Relaxed structures: LiMnO4

In LiMnO4, one Li atom in 8 was replaced by Na or Mg. All runs used one cell of 48 atoms, in which the atoms and the lattice relaxed.

LiMnO4 (Cmcm), relaxed in r2SCAN+rVV10:
{"group": "Cmcm", "cell": {"a": 5.446, "b": 8.189, "c": 6.172}, "sites": [["Li", "4a", 0, 0, 0], ["Mn", "4c", 0, 0.3607, 0.25], ["O", "8f", 0, 0.2502, 0.04], ["O", "8g", 0.2414, 0.4743, 0.25]]}

Na substituting for Li in LiMnO4 (Cmcm), 1 in 8, relaxed in r2SCAN:
{"group": "C2/m", "cell": {"a": 12.776, "b": 10.997, "c": 10.515, "beta": 127.23}, "sites": [["Li", "2a", 0, 0, 0], ["Li", "4f", 0.25, 0.25, 0.5], ["Li", "4h", 0, 0.2509, 0.5], ["Li", "4i", 0.2485, 0, 0.0021], ["Mn", "4i", 0.0513, 0, 0.3551], ["Mn", "4i", 0.0638, 0.5, 0.3681], ["Mn", "8j", 0.2023, 0.2461, 0.1458], ["Na", "2b", 0, 0.5, 0], ["O", "4i", 0.0916, 0.5, 0.7534], ["O", "4i", 0.0971, 0, 0.2449], ["O", "4i", 0.104, 0, 0.7524], ["O", "4i", 0.1242, 0.5, 0.2743], ["O", "8j", 0.1072, 0.1199, 0.4657], ["O", "8j", 0.1131, 0.3798, 0.4778], ["O", "8j", 0.1424, 0.2568, 0.7432], ["O", "8j", 0.1445, 0.1255, 0.0369], ["O", "8j", 0.1523, 0.3636, 0.0322], ["O", "8j", 0.1526, 0.2525, 0.2519]]}

Na substituting for Li in LiMnO4 (Cmcm), 1 in 8, relaxed in PBEsol:
{"group": "C2/m", "cell": {"a": 12.945, "b": 10.949, "c": 10.6, "beta": 127.32}, "sites": [["Li", "2a", 0, 0, 0], ["Li", "4f", 0.25, 0.25, 0.5], ["Li", "4h", 0, 0.2513, 0.5], ["Li", "4i", 0.2485, 0, 0.0015], ["Mn", "4i", 0.0504, 0, 0.3529], ["Mn", "4i", 0.0638, 0.5, 0.3665], ["Mn", "8j", 0.2045, 0.2458, 0.1487], ["Na", "2b", 0, 0.5, 0], ["O", "4i", 0.0902, 0.5, 0.7565], ["O", "4i", 0.0947, 0, 0.2421], ["O", "4i", 0.1036, 0, 0.7537], ["O", "4i", 0.1249, 0.5, 0.2746], ["O", "8j", 0.1061, 0.1208, 0.4629], ["O", "8j", 0.1119, 0.3789, 0.4756], ["O", "8j", 0.1415, 0.2582, 0.7408], ["O", "8j", 0.1462, 0.1248, 0.0395], ["O", "8j", 0.1555, 0.3645, 0.0362], ["O", "8j", 0.1559, 0.2525, 0.2548]]}

Na substituting for Li in LiMnO4 (Cmcm), 1 in 8, relaxed in r2SCAN+rVV10:
{"group": "C2/m", "cell": {"a": 12.51, "b": 10.965, "c": 10.36, "beta": 127.04}, "sites": [["Li", "2a", 0, 0, 0], ["Li", "4f", 0.25, 0.25, 0.5], ["Li", "4h", 0, 0.2505, 0.5], ["Li", "4i", 0.2488, 0, 0.0023], ["Mn", "4i", 0.0525, 0, 0.3578], ["Mn", "4i", 0.065, 0.5, 0.3709], ["Mn", "8j", 0.2004, 0.2462, 0.1427], ["Na", "2b", 0, 0.5, 0], ["O", "4i", 0.0933, 0.5, 0.7509], ["O", "4i", 0.1003, 0, 0.2471], ["O", "4i", 0.1058, 0, 0.751], ["O", "4i", 0.1266, 0.5, 0.2754], ["O", "8j", 0.109, 0.1202, 0.4698], ["O", "8j", 0.1154, 0.3795, 0.4821], ["O", "8j", 0.1414, 0.2565, 0.7452], ["O", "8j", 0.1417, 0.1253, 0.0325], ["O", "8j", 0.1486, 0.2529, 0.2494], ["O", "8j", 0.1498, 0.3636, 0.027]]}

Na substituting for Li in LiMnO4 (Cmcm), 1 in 8, relaxed in HSE06:
{"group": "C2/m", "cell": {"a": 13.268, "b": 11.02, "c": 10.759, "beta": 127.87}, "sites": [["Li", "2a", 0, 0, 0], ["Li", "4f", 0.25, 0.25, 0.5], ["Li", "4h", 0, 0.2526, 0.5], ["Li", "4i", 0.2481, 0, 0.0019], ["Mn", "4i", 0.0488, 0, 0.3487], ["Mn", "4i", 0.0609, 0.5, 0.3627], ["Mn", "8j", 0.206, 0.2461, 0.1523], ["Na", "2b", 0, 0.5, 0], ["O", "4i", 0.0884, 0.5, 0.7581], ["O", "4i", 0.0898, 0, 0.2396], ["O", "4i", 0.1004, 0, 0.7558], ["O", "4i", 0.1186, 0.5, 0.2725], ["O", "8j", 0.1036, 0.1185, 0.4566], ["O", "8j", 0.1083, 0.3811, 0.4696], ["O", "8j", 0.1447, 0.2566, 0.739], ["O", "8j", 0.1501, 0.127, 0.0456], ["O", "8j", 0.1566, 0.3626, 0.042], ["O", "8j", 0.1602, 0.2516, 0.2562]]}

Mg substituting for Li in LiMnO4 (Cmcm), 1 in 8, relaxed in r2SCAN:
{"group": "C2/m", "cell": {"a": 12.608, "b": 10.916, "c": 10.386, "beta": 127.19}, "sites": [["Li", "2a", 0, 0, 0], ["Li", "4f", 0.25, 0.25, 0.5], ["Li", "4h", 0, 0.2537, 0.5], ["Li", "4i", 0.2486, 0, 0.0023], ["Mg", "2b", 0, 0.5, 0], ["Mn", "4i", 0.1932, 0, 0.6412], ["Mn", "4i", 0.1967, 0.5, 0.6415], ["Mn", "8j", 0.0536, 0.2501, 0.8585], ["O", "4i", 0.145, 0, 0.7507], ["O", "4i", 0.1458, 0, 0.2484], ["O", "4i", 0.1471, 0.5, 0.2459], ["O", "4i", 0.1489, 0.5, 0.7518], ["O", "8j", 0.1027, 0.2513, 0.75], ["O", "8j", 0.1035, 0.2486, 0.2522], ["O", "8j", 0.1075, 0.3735, 0.9712], ["O", "8j", 0.1106, 0.1303, 0.9718], ["O", "8j", 0.138, 0.1204, 0.5292], ["O", "8j", 0.1406, 0.3792, 0.5292]]}

Mg substituting for Li in LiMnO4 (Cmcm), 1 in 8, relaxed in PBEsol:
{"group": "C2/m", "cell": {"a": 12.733, "b": 10.877, "c": 10.448, "beta": 127.3}, "sites": [["Li", "2a", 0, 0, 0], ["Li", "4f", 0.25, 0.25, 0.5], ["Li", "4h", 0, 0.2537, 0.5], ["Li", "4i", 0.2488, 0, 0.0026], ["Mg", "2b", 0, 0.5, 0], ["Mn", "4i", 0.1939, 0, 0.6428], ["Mn", "4i", 0.1975, 0.5, 0.643], ["Mn", "8j", 0.0527, 0.2501, 0.8572], ["O", "4i", 0.1458, 0, 0.2469], ["O", "4i", 0.1468, 0, 0.7526], ["O", "4i", 0.1472, 0.5, 0.245], ["O", "4i", 0.1503, 0.5, 0.7533], ["O", "8j", 0.101, 0.2515, 0.7485], ["O", "8j", 0.1036, 0.2483, 0.2534], ["O", "8j", 0.1064, 0.374, 0.9698], ["O", "8j", 0.1097, 0.1293, 0.97], ["O", "8j", 0.1387, 0.1212, 0.531], ["O", "8j", 0.1417, 0.3784, 0.5309]]}

Mg substituting for Li in LiMnO4 (Cmcm), 1 in 8, relaxed in r2SCAN+rVV10:
{"group": "C2/m", "cell": {"a": 12.36, "b": 10.884, "c": 10.242, "beta": 126.92}, "sites": [["Li", "2a", 0, 0, 0], ["Li", "4f", 0.25, 0.25, 0.5], ["Li", "4h", 0, 0.2533, 0.5], ["Li", "4i", 0.2484, 0, 0.0026], ["Mg", "2b", 0, 0.5, 0], ["Mn", "4i", 0.192, 0, 0.6382], ["Mn", "4i", 0.195, 0.5, 0.6384], ["Mn", "8j", 0.0554, 0.2497, 0.861], ["O", "4i", 0.1425, 0, 0.7489], ["O", "4i", 0.1449, 0, 0.2506], ["O", "4i", 0.1451, 0.5, 0.7492], ["O", "4i", 0.1457, 0.5, 0.2488], ["O", "8j", 0.1043, 0.2488, 0.2498], ["O", "8j", 0.106, 0.2502, 0.7515], ["O", "8j", 0.1108, 0.3732, 0.9751], ["O", "8j", 0.1126, 0.1296, 0.9758], ["O", "8j", 0.136, 0.1207, 0.525], ["O", "8j", 0.1384, 0.3789, 0.5247]]}
